Relaxed structures: FePtNi

Films of FePtNi with (11-20) faces were cut to different thicknesses. Each has the bulk's composition, and bare surfaces. The in-plane lattice was held at the bulk's, and all atoms relaxed.

The (11-20) surface of FePtNi (P3m1), 4.0 Å film, spin-polarized, relaxed in PBEsol (VASP):
9
Lattice="6.2491 0 0 0 4.5749 0 0 0 15.6413" pbc="T T F"
Pt 4.177 0.756 6.494
Fe 0.07 2.262 6.664
Ni 2 3.829 6.687
Ni 2.042 1.573 7.821
Pt 4.177 3.034 7.821
Fe 0.034 4.573 7.821
Fe 0.07 2.262 8.977
Ni 2 3.829 8.954
Pt 4.177 0.756 9.147

The (11-20) surface of FePtNi (P3m1), 5.3 Å film, spin-polarized, relaxed in PBEsol (VASP):
12
Lattice="6.2491 0 0 0 4.5749 0 0 0 16.962" pbc="T T F"
Pt 4.193 0.769 6.487
Fe 0.08 2.277 6.689
Ni 1.984 3.81 6.785
Pt 4.174 3.048 7.735
Fe 0.04 0.014 7.829
Ni 2.026 1.518 7.755
Fe 0.04 2.302 9.133
Pt 4.174 0.761 9.227
Ni 2.026 3.805 9.207
Ni 1.984 1.522 10.177
Fe 0.08 4.565 10.273
Pt 4.193 3.057 10.475

The (11-20) surface of FePtNi (P3m1), 6.6 Å film, spin-polarized, relaxed in PBEsol (VASP):
15
Lattice="6.2491 0 0 0 4.5749 0 0 0 18.2827" pbc="T T F"
Pt 4.185 0.758 6.498
Fe 0.091 2.262 6.688
Ni 1.997 3.826 6.775
Pt 4.188 3.037 7.732
Fe 0.045 0.011 7.819
Ni 2.016 1.555 7.83
Pt 4.151 0.75 9.141
Fe 0.064 2.28 9.141
Ni 1.985 3.812 9.141
Fe 0.045 0.011 10.463
Ni 2.016 1.555 10.453
Pt 4.188 3.037 10.551
Ni 1.997 3.826 11.507
Fe 0.091 2.262 11.595
Pt 4.185 0.758 11.784
